Relaxed structures: Ta3W2C5

Biaxial strain was applied to Ta3W2C5 in the (001) plane. Positive strain is tensile. Indices refer to the conventional cell of the ordered crystal (C2/m). On the cubic axes of the simpler crystal in which Ta and W aren't told apart, (001) is of the type {311}. The atoms and the rest of the lattice relaxed, so that the only stress is the imposed one.

Ta3W2C5 (C2/m), -1.5% biaxial strain in the (001) plane, relaxed in PBEsol (GPAW):
{"group": "C2/m", "cell": {"a": 10.187, "b": 3.062, "c": 7.691, "beta": 119.31}, "sites": [["C", "2d", 0, 0.5, 0.5], ["C", "4i", 0.1013, 0, 0.9002], ["C", "4i", 0.2014, 0.5, 0.2993], ["Ta", "2b", 0, 0.5, 0], ["Ta", "4i", 0.0995, 0, 0.4023], ["W", "4i", 0.2026, 0.5, 0.8054]]}

Ta3W2C5 (C2/m), -3% biaxial strain in the (001) plane, relaxed in PBEsol (GPAW):
{"group": "C2/m", "cell": {"a": 10.033, "b": 3.015, "c": 7.772, "beta": 119.27}, "sites": [["C", "2d", 0, 0.5, 0.5], ["C", "4i", 0.1023, 0, 0.9013], ["C", "4i", 0.2014, 0.5, 0.3], ["Ta", "2b", 0, 0.5, 0], ["Ta", "4i", 0.0983, 0, 0.4006], ["W", "4i", 0.2019, 0.5, 0.803]]}

Ta3W2C5 (C2/m), -4.5% biaxial strain in the (001) plane, relaxed in PBEsol (GPAW):
{"group": "C2/m", "cell": {"a": 9.879, "b": 2.969, "c": 7.88, "beta": 119.27}, "sites": [["C", "2d", 0, 0.5, 0.5], ["C", "4i", 0.1048, 0, 0.9043], ["C", "4i", 0.2015, 0.5, 0.3013], ["Ta", "2b", 0, 0.5, 0], ["Ta", "4i", 0.0961, 0, 0.397], ["W", "4i", 0.1992, 0.5, 0.7974]]}

Ta3W2C5 (C2/m), -4.5% biaxial strain in the (001) plane, other dimensions held, relaxed in PBEsol (GPAW):
{"group": "C2/m", "cell": {"a": 9.877, "b": 2.969, "c": 7.537, "beta": 118.27}, "sites": [["C", "2d", 0, 0.5, 0.5], ["C", "4i", 0.1012, 0, 0.8995], ["C", "4i", 0.2012, 0.5, 0.2991], ["Ta", "2b", 0, 0.5, 0], ["Ta", "4i", 0.1002, 0, 0.4017], ["W", "4i", 0.2028, 0.5, 0.8043]]}
